Relaxed structures: Cd3SeTe2

One point defect at a time was put into Cd3SeTe2: Se vacancy; Cd vacancy (next to 1 Se and 3 Te); Cd vacancy (next to 4 Te). The perfect cell has 24 atoms. Its lattice was held, and the atoms relaxed.

A neutral Cd vacancy (next to 1 Se and 3 Te) in Cd3SeTe2 (P3m1), 24-atom cell, spin-polarized, relaxed in PBE (VASP):
{"group": "P3m1", "cell": {"a": 9.169, "c": 11.219}, "sites": [["Cd", "1b", "1/3", "2/3", 0.3334], ["Cd", "1c", "2/3", "1/3", 0.6808], ["Cd", "3d", 0.1595, 0.319, 0.6851], ["Cd", "3d", 0.3324, 0.1662, 0.3232], ["Cd", "3d", 0.5049, 0.0099, 0.9902], ["Se", "1a", 0, 0, 0.7667], ["Se", "3d", 0.0005, 0.5002, 0.7489], ["Te", "1b", "1/3", "2/3", 0.0782], ["Te", "1c", "2/3", "1/3", 0.4199], ["Te", "3d", 0.1656, 0.3312, 0.4252], ["Te", "3d", 0.3081, 0.1541, 0.072]]}

A neutral Cd vacancy (next to 4 Te) in Cd3SeTe2 (P3m1), 24-atom cell, relaxed in PBE (VASP):
{"group": "P3m1", "cell": {"a": 9.169, "c": 11.219}, "sites": [["Cd", "1b", "1/3", "2/3", 0.6816], ["Cd", "1c", "2/3", "1/3", 0.986], ["Cd", "3d", 0.158, 0.316, 0.9884], ["Cd", "3d", 0.3337, 0.1669, 0.6705], ["Cd", "3d", 0.5053, 0.0106, 0.3378], ["Se", "1c", "2/3", "1/3", 0.7451], ["Se", "3d", 0.1658, 0.3316, 0.7488], ["Te", "1a", 0, 0, 0.1062], ["Te", "1b", "1/3", "2/3", 0.4235], ["Te", "3d", 0.0023, 0.5012, 0.0801], ["Te", "3d", 0.3073, 0.1537, 0.4161]]}
